Relaxed structures: Sc3AsSe

In Sc3AsSe, a fraction x of the Se atoms was replaced by S. Every composition used one cell of 10 atoms with 2 of these sites, and the atoms and the lattice relaxed.

Sc3AsSe (P21/m), relaxed in PBEsol (Quantum ESPRESSO):
{"group": "P2_1/m", "cell": {"a": 7.452, "b": 3.709, "c": 7.629, "beta": 94.32}, "sites": [["As", "2e", 0.1319, 0.75, 0.7463], ["Sc", "2e", 0.1141, 0.75, 0.3748], ["Sc", "2e", 0.1618, 0.25, 0.0119], ["Sc", "2e", 0.3824, 0.25, 0.6591], ["Se", "2e", 0.3612, 0.25, 0.3127]]}

Sc3AsSe (P21/m), relaxed in SG4 (VASP):
{"group": "P2_1/m", "cell": {"a": 7.449, "b": 3.711, "c": 7.647, "beta": 94.42}, "sites": [["As", "2e", 0.1313, 0.75, 0.7469], ["Sc", "2e", 0.1142, 0.75, 0.3754], ["Sc", "2e", 0.1632, 0.25, 0.0125], ["Sc", "2e", 0.3826, 0.25, 0.6601], ["Se", "2e", 0.3612, 0.25, 0.314]]}

Sc6As2SeS (Pm), relaxed in PBEsol (Quantum ESPRESSO):
{"group": "Pm", "cell": {"a": 7.308, "b": 3.692, "c": 7.576, "beta": 95.51}, "sites": [["As", "1a", 0.8634, 0, 0.247], ["As", "1b", 0.1371, 0.5, 0.7483], ["S", "1b", 0.646, 0.5, 0.6737], ["Sc", "1a", 0.162, 0, 0.0143], ["Sc", "1a", 0.4048, 0, 0.6733], ["Sc", "1a", 0.8794, 0, 0.6252], ["Sc", "1b", 0.1104, 0.5, 0.3771], ["Sc", "1b", 0.6144, 0.5, 0.3408], ["Sc", "1b", 0.8247, 0.5, 0.9769], ["Se", "1a", 0.3578, 0, 0.3234]]}

Sc6As2SeS (Pm), relaxed in SG4 (VASP):
{"group": "Pm", "cell": {"a": 7.303, "b": 3.694, "c": 7.593, "beta": 95.6}, "sites": [["As", "1a", 0.8641, 0, 0.2465], ["As", "1b", 0.1364, 0.5, 0.7489], ["S", "1b", 0.646, 0.5, 0.6724], ["Sc", "1a", 0.1635, 0, 0.0149], ["Sc", "1a", 0.4049, 0, 0.6743], ["Sc", "1a", 0.8795, 0, 0.6245], ["Sc", "1b", 0.1106, 0.5, 0.3779], ["Sc", "1b", 0.6142, 0.5, 0.3396], ["Sc", "1b", 0.823, 0.5, 0.9764], ["Se", "1a", 0.3579, 0, 0.3247]]}

Sc3AsS (P21/m), relaxed in PBEsol (Quantum ESPRESSO):
{"group": "P2_1/m", "cell": {"a": 7.163, "b": 3.67, "c": 7.524, "beta": 96.46}, "sites": [["As", "2e", 0.1407, 0.75, 0.7543], ["S", "2e", 0.3525, 0.25, 0.3346], ["Sc", "2e", 0.1177, 0.75, 0.3772], ["Sc", "2e", 0.1757, 0.25, 0.0251], ["Sc", "2e", 0.4062, 0.25, 0.6709]]}

Sc3AsS (P21/m), relaxed in SG4 (VASP):
{"group": "P2_1/m", "cell": {"a": 7.158, "b": 3.673, "c": 7.539, "beta": 96.52}, "sites": [["As", "2e", 0.14, 0.75, 0.7547], ["S", "2e", 0.3526, 0.25, 0.3357], ["Sc", "2e", 0.1178, 0.75, 0.378], ["Sc", "2e", 0.1773, 0.25, 0.0256], ["Sc", "2e", 0.4062, 0.25, 0.6719]]}
